Orthorhombic Zr4Nb4SnGe3 from first principles

This crystal was derived from ZrNbSn (I4/mmm) by replacing 75% of the Sn by Ge in an ordered pattern.

The DFT code relaxed the cell in r2SCAN, with the DFT code's soft PAW datasets, plane waves to 500 eV, Gaussian smearing of 0.1 eV. A copy was also relaxed with PBEsol and the machine-learned potential PET-OMat-S.

Computing times, on virtual CPUs of a shared AMD EPYC server
Method | k-points | One run
r2SCAN | 5×5×5 | 1.7 min on 1 CPU
PBEsol | 5×5×5 | 49 s on 1 CPU
PET-OMat-S | n/a | under 1 s on 1 CPU
One run is the wall time to compute the 12-atom cell from scratch, at fixed geometry with those k-points, plus any analysis of its bands, orbitals and charges, which differs between methods.

The density of states is a broadened average over interpolated bands, and can be 20% or more from the value at the Fermi level itself.

Property | Method and value
Formation energy (eV/atom) | r2SCAN gives −0.678, PBEsol gives −0.665, PET-OMat-S gives −0.601
Volume per atom (Å³) | r2SCAN gives 19.31, PBEsol gives 18.79, PET-OMat-S gives 19.51
Bulk modulus (GPa) | PET-OMat-S gives 136
Density of states within 0.4 eV of E_F (states/eV per atom) | r2SCAN gives 0.53, PBEsol gives 0.55

It has no band gap in r2SCAN, and the states at the Fermi level are mainly Nb d and Zr d.

At 0 K, PET-OMat-S finds no imaginary vibration in a supercell of 48 atoms.

The crystal is orthorhombic, Amm2 (No. 38), with a = 5.539 Å, b = 5.537 Å, c = 15.108 Å. Its sites are Zr 2a (0, 0, 0.8215), 2b (1/2, 0, 0.3222), 2b (1/2, 0, 0.6765), 2a (0, 0, 0.1712); Nb 8f (0.253, 0.248, 0.0022); Ge 2a (0, 0, 0.6342), 2b (1/2, 0, 0.1359), 2b (1/2, 0, 0.8661); Sn 2a (0, 0, 0.3634).